Relaxed structures: YMn6Sn6

In YMn6Sn6, one Mn atom in 18 was replaced by Ti or Fe. All runs used one cell of 39 atoms, in which the atoms and the lattice relaxed.

YMn6Sn6 (P6/mmm), spin-polarized, relaxed in r2SCAN:
{"group": "P6/mmm", "cell": {"a": 5.677, "c": 9.181}, "sites": [["Mn", "6i", 0, 0.5, 0.2465], ["Sn", "2c", "1/3", "2/3", 0], ["Sn", "2d", "1/3", "2/3", 0.5], ["Sn", "2e", 0, 0, 0.3359], ["Y", "1a", 0, 0, 0]]}

Ti substituting for Mn in YMn6Sn6 (P6/mmm), 1 in 18, spin-polarized, relaxed in r2SCAN (doubtful):
{"group": "Cmm2", "cell": {"a": 9.847, "b": 17.016, "c": 9.191}, "sites": [["Mn", "2b", 0, 0.5, 0.2446], ["Mn", "4c", 0.25, 0.25, 0.2469], ["Mn", "4c", 0.25, 0.25, 0.7538], ["Mn", "4e", 0, 0.1661, 0.246], ["Mn", "4e", 0, 0.1663, 0.7543], ["Mn", "8f", 0.246, 0.4163, 0.7532], ["Mn", "8f", 0.2486, 0.4165, 0.2468], ["Sn", "2a", 0, 0, 0.3369], ["Sn", "2a", 0, 0, 0.6658], ["Sn", "4d", 0.1679, 0.5, 0.0012], ["Sn", "4d", 0.1689, 0.5, 0.4976], ["Sn", "4e", 0, 0.3315, 0.6642], ["Sn", "4e", 0, 0.3324, 0.3365], ["Sn", "8f", 0.1667, 0.1666, 0.4997], ["Sn", "8f", 0.1671, 0.166, 0.0004], ["Ti", "2b", 0, 0.5, 0.7499], ["Y", "2a", 0, 0, 0.0008], ["Y", "4e", 0, 0.3335, 0.0004]]}

Ti substituting for Mn in YMn6Sn6 (P6/mmm), 1 in 18, spin-polarized, relaxed in PBEsol (doubtful):
{"group": "Cmm2", "cell": {"a": 9.325, "b": 16.162, "c": 8.878}, "sites": [["Mn", "2a", 0, 0, 0.752], ["Mn", "4c", 0.25, 0.25, 0.2482], ["Mn", "4c", 0.25, 0.25, 0.7518], ["Mn", "4e", 0, 0.333, 0.7516], ["Mn", "4e", 0, 0.3337, 0.2483], ["Mn", "8f", 0.2469, 0.0843, 0.2478], ["Mn", "8f", 0.2481, 0.4159, 0.7513], ["Sn", "2b", 0, 0.5, 0.3328], ["Sn", "2b", 0, 0.5, 0.6658], ["Sn", "4d", 0.1699, 0, 0.5052], ["Sn", "4d", 0.1707, 0, 0.9944], ["Sn", "4e", 0, 0.1667, 0.6675], ["Sn", "4e", 0, 0.1708, 0.3349], ["Sn", "8f", 0.1663, 0.3332, 0.0002], ["Sn", "8f", 0.1667, 0.3335, 0.4998], ["Ti", "2a", 0, 0, 0.2484], ["Y", "2b", 0, 0.5, 0.9997], ["Y", "4e", 0, 0.1663, 0.0006]]}

Fe substituting for Mn in YMn6Sn6 (P6/mmm), 1 in 18, spin-polarized, relaxed in r2SCAN:
{"group": "Cmm2", "cell": {"a": 9.771, "b": 17.022, "c": 9.163}, "sites": [["Fe", "2a", 0, 0, 0.2494], ["Mn", "2a", 0, 0, 0.7529], ["Mn", "4c", 0.25, 0.25, 0.2467], ["Mn", "4c", 0.25, 0.25, 0.7535], ["Mn", "4e", 0, 0.3343, 0.7539], ["Mn", "4e", 0, 0.3353, 0.2462], ["Mn", "8f", 0.2414, 0.0831, 0.2466], ["Mn", "8f", 0.2484, 0.083, 0.7536], ["Sn", "2b", 0, 0.5, 0.3347], ["Sn", "2b", 0, 0.5, 0.6632], ["Sn", "4d", 0.1622, 0, 0.0015], ["Sn", "4d", 0.1639, 0, 0.4983], ["Sn", "4e", 0, 0.1669, 0.3359], ["Sn", "4e", 0, 0.1673, 0.6637], ["Sn", "8f", 0.1674, 0.3338, 0.4993], ["Sn", "8f", 0.1677, 0.3343, 0.0008], ["Y", "2b", 0, 0.5, 0.9996], ["Y", "4e", 0, 0.1678, 0.9997]]}

Fe substituting for Mn in YMn6Sn6 (P6/mmm), 1 in 18, spin-polarized, relaxed in PBEsol:
{"group": "Cmm2", "cell": {"a": 9.282, "b": 16.112, "c": 8.839}, "sites": [["Fe", "2a", 0, 0, 0.2479], ["Mn", "2a", 0, 0, 0.7514], ["Mn", "4c", 0.25, 0.25, 0.2485], ["Mn", "4c", 0.25, 0.25, 0.752], ["Mn", "4e", 0, 0.3333, 0.7518], ["Mn", "4e", 0, 0.3341, 0.2485], ["Mn", "8f", 0.2481, 0.0829, 0.2483], ["Mn", "8f", 0.25, 0.4165, 0.7517], ["Sn", "2b", 0, 0.5, 0.3339], ["Sn", "2b", 0, 0.5, 0.6663], ["Sn", "4d", 0.1658, 0, 0.999], ["Sn", "4d", 0.1663, 0, 0.5005], ["Sn", "4e", 0, 0.1666, 0.666], ["Sn", "4e", 0, 0.1673, 0.3339], ["Sn", "8f", 0.1666, 0.3334, 0.0003], ["Sn", "8f", 0.1667, 0.3333, 0.4999], ["Y", "2b", 0, 0.5, 0.0002], ["Y", "4e", 0, 0.1667, 0.9997]]}
